Orthorhombic Ti3WSi8 from first principles

The starting structure is that of TiSi2 (Cmcm), with 1/4 of the Ti replaced by W in one ordered arrangement.

Structure relaxed by PBE in a DFT program. Relaxed separately: the machine-learned potential PET-OMAD-S.

Computing times, on virtual CPUs of a shared Intel Xeon (Granite Rapids) server
Method | k-points | One run
PBE | 10×10×5 | 4.6 min on 1 CPU
r2SCAN | 10×10×5 | 3.7 min on 2 CPUs
PET-OMAD-S | n/a | under 1 s on 1 CPU
One run is the wall time to compute the 12-atom cell from scratch, at fixed geometry with those k-points, plus any analysis of its bands, orbitals and charges, which differs between methods.

The density of states is a broadened average over interpolated bands, and can be 20% or more from the value at the Fermi level itself. The k-mesh alone can make changes of about 3% in the density of states, so its trend here is hardly resolved.

data_Ti3WSi8
_symmetry_space_group_name_H-M 'Amm2'
_symmetry_Int_Tables_number 38
_cell_length_a 7.158
_cell_length_b 3.526
_cell_length_c 13.599
_cell_angle_alpha 90
_cell_angle_beta 90
_cell_angle_gamma 90
loop_
_atom_site_label
_atom_site_fract_x
_atom_site_fract_y
_atom_site_fract_z
Si1 0.2529 0 0.5575
Si2 0.5 0 0.4338
Si3 0.2476 0 0.2508
Si4 0.5 0 0.7542
Si5 0 0 0.4417
Si6 0 0 0.7493
Ti1 0.2509 0 0.8956
Ti2 0 0 0.1028
W1 0.5 0 0.1102

Property | PBE | PET-OMAD-S
Formation energy (eV/atom) | −0.402 | −0.529
Volume per atom (Å³) | 14.30 | 13.84
Bulk modulus (GPa) | n/a | 146
Density of states within 0.4 eV of E_F (states/eV per atom) | 0.42 | n/a

It has no band gap in PBE.

At 0 K, PET-OMAD-S finds no imaginary vibration in a supercell of 24 atoms.